Crystal record: HfZrCoP (P21/m)

This crystal was modelled from HfZrNiP (P21/m; itself made from Zr2CoP by substitution) by replacing Ni by Co.

VASP relaxed the cell in PBE, with PBE PAW potentials (P, Co, Zr_sv, Hf_pv), a 500 eV cutoff, Gaussian smearing of 0.1 eV. A copy was also relaxed with the machine-learned potential MACE-MPA-0.

Computing times, on virtual CPUs of a shared server
Method | k-points | One run
PBE (VASP) | 8×11×6 | 4.3 min on 2 CPUs
MACE-MPA-0 | n/a | under 1 s on 1 CPU
One run is the wall time to compute the 8-atom cell from scratch, at fixed geometry with those k-points, plus any analysis of its bands, orbitals and charges, which differs between methods.

The density of states is a broadened average over interpolated bands, and can be 20% or more from the value at the Fermi level itself. The properties listed below are for a state with no moment on Co. The formation energy's elemental references include orthorhombic P.

The crystal is monoclinic (P21/m). Its primitive cell in POSCAR format:
HfZrCoP
1.0
5.2307 0 0.0142
0 3.618 0
-2.5261 0 6.9395
P Co Zr Hf
2 2 2 2
Direct
0.8605 0.25 0.2086
0.1395 0.75 0.7914
0.3562 0.25 0.7123
0.6438 0.75 0.2877
0.7751 0.25 0.5651
0.2249 0.75 0.4349
0.2953 0.25 0.0811
0.7047 0.75 0.9189

Property | Method and value
Formation energy (eV/atom) | PBE gives −0.937, MACE-MPA-0 gives −0.937
Volume per atom (Å³) | PBE gives 16.43, MACE-MPA-0 gives 16.29
Bulk modulus (GPa) | MACE-MPA-0 gives 141
Density of states at E_F (states/eV per atom) | PBE gives 0.79

It has no band gap in PBE, and the states at the Fermi level are mainly Co d and Hf d.

At 0 K, MACE-MPA-0 finds no imaginary vibration in a supercell of 32 atoms.